AgNi3InBi (P-6m2)

This crystal was modelled from AgCu3InBi (P-6m2; itself made from Cu2In by substitution) by replacing Cu by Ni.

How was it computed?
The geometry is from PBE (Quantum ESPRESSO, 50 Ry cutoff) under symmetry constraints. Values from the machine-learned potential PET-OMat-S follow a separate relaxation.

Computing times, on virtual CPUs of a shared server
Method | k-points | One run
PBE (Quantum ESPRESSO) | 9×9×6 | 93 s on 8 CPUs
PET-OMat-S | n/a | under 1 s on 1 CPU
One run is the wall time to compute the 6-atom cell from scratch, at fixed geometry with those k-points, plus any analysis of its bands, orbitals and charges, which differs between methods.

A machine-learned potential finds that this structure, once disturbed, distorts and gains at least 112 meV per atom. The density of states is a broadened average over interpolated bands, and can be 20% or more from the value at the Fermi level itself. The properties listed below are for a state with no moment on Ni.

Where are the atoms?
The crystal is hexagonal (P-6m2). Its primitive cell in extended XYZ format, in Å:
6
Lattice="4.5105 0 0 -2.2553 3.9062 0 0 0 5.633" pbc="T T T"
Ni 2.255 1.302 4.201
Ni 2.255 1.302 1.432
Ni 0 2.604 0
Ag 0 0 2.816
In 0 2.604 2.816
Bi 0 0 0

What does the calculation predict?
Method | Formation energy (eV/atom) | Volume per atom (Å³) | Density of states at E_F (states/eV per atom)
PBE | 0.233 | 16.54 | 0.58
PET-OMat-S | 0.229 | 16.43 | n/a

It has no band gap in PBE, and the states at the Fermi level are mainly Ni d.

What is known of its stability?
At 0 K, PET-OMat-S finds it unstable, with imaginary vibration at the zone centre (down to 54i cm⁻¹). In PBE it is unstable against its elements.